Relaxed structures: Ti2Cu3Ga

In Ti2Cu3Ga, a fraction x of the Ti atoms was replaced by Ta. Every composition used one cell of 12 atoms with 4 of these sites, and the atoms and the lattice relaxed.

Ti2Cu3Ga (P2/m), spin-polarized, relaxed in r2SCAN:
{"group": "P2/m", "cell": {"a": 3.929, "b": 3.654, "c": 6.136, "beta": 108.65}, "sites": [["Cu", "1e", 0.5, 0.5, 0], ["Cu", "2n", 0.1649, 0.5, 0.3295], ["Ga", "1a", 0, 0, 0], ["Ti", "2m", 0.3336, 0, 0.6673]]}

Ti2Cu3Ga (started in P2/m), spin-polarized, relaxed in PBEsol (doubtful: it relaxed to a cell whose proportions differ from the given one's by over 8%):
{"group": "Cmmm", "cell": {"a": 3.884, "b": 11.67, "c": 3.606}, "sites": [["Cu", "2c", 0, 0.5, 0.5], ["Cu", "4j", 0, 0.1677, 0.5], ["Ga", "2a", 0, 0, 0], ["Ti", "4i", 0, 0.3349, 0]]}

Ti2Cu3Ga (P2/m), spin-polarized, relaxed in HSE06 (doubtful):
{"group": "P2/m", "cell": {"a": 3.977, "b": 3.732, "c": 6.099, "beta": 109.01}, "sites": [["Cu", "1e", 0.5, 0.5, 0], ["Cu", "2n", 0.1639, 0.5, 0.3277], ["Ga", "1a", 0, 0, 0], ["Ti", "2m", 0.3324, 0, 0.665]]}

TaTi3Cu6Ga2 (Cm), spin-polarized, relaxed in PBEsol (doubtful: it relaxed to a cell whose proportions differ from the given one's by over 8%):
{"group": "Cm", "cell": {"a": 7.659, "b": 7.437, "c": 6.101, "beta": 108.33}, "sites": [["Cu", "4b", 0.0845, 0.2512, 0.3376], ["Cu", "4b", 0.2501, 0.2535, 0.0005], ["Cu", "4b", 0.4149, 0.2506, 0.6594], ["Ga", "2a", 0.0023, 0.5, 0.0039], ["Ga", "2a", 0.4985, 0.5, 0.9995], ["Ta", "2a", 0.17, 0, 0.6732], ["Ti", "2a", 0.1652, 0.5, 0.669], ["Ti", "2a", 0.3307, 0, 0.3273], ["Ti", "2a", 0.3345, 0.5, 0.332]]}

TaTi3Cu6Ga2 (Cm), spin-polarized, relaxed in HSE06 (doubtful):
{"group": "Cm", "cell": {"a": 7.878, "b": 7.463, "c": 6.181, "beta": 108.56}, "sites": [["Cu", "4b", 0.0835, 0.2496, 0.3325], ["Cu", "4b", 0.2492, 0.2524, 0.998], ["Cu", "4b", 0.4172, 0.25, 0.6695], ["Ga", "2a", 0.0018, 0.5, 0.0052], ["Ga", "2a", 0.4992, 0.5, 0.998], ["Ta", "2a", 0.1684, 0, 0.6666], ["Ti", "2a", 0.1642, 0.5, 0.6654], ["Ti", "2a", 0.3314, 0, 0.3288], ["Ti", "2a", 0.3351, 0.5, 0.3361]]}

TaTiCu3Ga (Amm2), relaxed in r2SCAN:
{"group": "Amm2", "cell": {"a": 3.792, "b": 3.795, "c": 11.761}, "sites": [["Cu", "2b", 0.5, 0, 0.1737], ["Cu", "2b", 0.5, 0, 0.4996], ["Cu", "2b", 0.5, 0, 0.8305], ["Ga", "2a", 0, 0, 0.9983], ["Ta", "2a", 0, 0, 0.6628], ["Ti", "2a", 0, 0, 0.3354]]}

TaTiCu3Ga (Amm2), relaxed in PBEsol (doubtful: it relaxed to a cell whose proportions differ from the given one's by over 8%):
{"group": "Amm2", "cell": {"a": 3.768, "b": 3.774, "c": 11.703}, "sites": [["Cu", "2b", 0.5, 0, 0.1727], ["Cu", "2b", 0.5, 0, 0.4994], ["Cu", "2b", 0.5, 0, 0.8314], ["Ga", "2a", 0, 0, 0.998], ["Ta", "2a", 0, 0, 0.6636], ["Ti", "2a", 0, 0, 0.3348]]}

TaTiCu3Ga (started in Amm2), relaxed in HSE06:
{"group": "Pm", "cell": {"a": 3.763, "b": 3.89, "c": 6.197, "beta": 107.67}, "sites": [["Cu", "1b", 0.1719, 0.5, 0.3435], ["Cu", "1b", 0.4979, 0.5, 0.9962], ["Cu", "1b", 0.8267, 0.5, 0.6534], ["Ga", "1a", 0.0022, 0, 0.0045], ["Ta", "1a", 0.3356, 0, 0.6712], ["Ti", "1a", 0.6657, 0, 0.3312]]}

Ta3TiCu6Ga2 (Cm), relaxed in PBEsol (doubtful: it relaxed to a cell whose proportions differ from the given one's by over 8%):
{"group": "Cm", "cell": {"a": 7.47, "b": 7.594, "c": 6.221, "beta": 107.51}, "sites": [["Cu", "4b", 0.0844, 0.2515, 0.3375], ["Cu", "4b", 0.2501, 0.2527, 0.0005], ["Cu", "4b", 0.4146, 0.2537, 0.6587], ["Ga", "2a", 0.0035, 0.5, 0.0053], ["Ga", "2a", 0.4972, 0.5, 0.9977], ["Ta", "2a", 0.163, 0.5, 0.6693], ["Ta", "2a", 0.1728, 0, 0.6745], ["Ta", "2a", 0.3285, 0, 0.3273], ["Ti", "2a", 0.3367, 0.5, 0.3326]]}

Ta3TiCu6Ga2 (Cm), relaxed in HSE06:
{"group": "Cm", "cell": {"a": 7.418, "b": 7.842, "c": 6.296, "beta": 107.18}, "sites": [["Cu", "4b", 0.0867, 0.2524, 0.3458], ["Cu", "4b", 0.2491, 0.2527, 0.9984], ["Cu", "4b", 0.4135, 0.2538, 0.6535], ["Ga", "2a", 0.0048, 0.5, 0.0079], ["Ga", "2a", 0.4958, 0.5, 0.995], ["Ta", "2a", 0.1603, 0.5, 0.6666], ["Ta", "2a", 0.1749, 0, 0.6746], ["Ta", "2a", 0.3259, 0, 0.3264], ["Ti", "2a", 0.3396, 0.5, 0.3341]]}

Ta2Cu3Ga (P2/m), relaxed in r2SCAN:
{"group": "P2/m", "cell": {"a": 3.71, "b": 3.852, "c": 6.312, "beta": 107.08}, "sites": [["Cu", "1e", 0.5, 0.5, 0], ["Cu", "2n", 0.1694, 0.5, 0.3386], ["Ga", "1a", 0, 0, 0], ["Ta", "2m", 0.3358, 0, 0.6715]]}

Ta2Cu3Ga (P2/m), relaxed in PBEsol (doubtful: it relaxed to a cell whose proportions differ from the given one's by over 8%):
{"group": "P2/m", "cell": {"a": 3.706, "b": 3.818, "c": 6.281, "beta": 107.15}, "sites": [["Cu", "1e", 0.5, 0.5, 0], ["Cu", "2n", 0.1686, 0.5, 0.337], ["Ga", "1a", 0, 0, 0], ["Ta", "2m", 0.3353, 0, 0.6706]]}

Ta2Cu3Ga (P2/m), relaxed in HSE06:
{"group": "P2/m", "cell": {"a": 3.677, "b": 3.928, "c": 6.368, "beta": 106.76}, "sites": [["Cu", "1e", 0.5, 0.5, 0], ["Cu", "2n", 0.1707, 0.5, 0.3413], ["Ga", "1a", 0, 0, 0], ["Ta", "2m", 0.3348, 0, 0.6699]]}
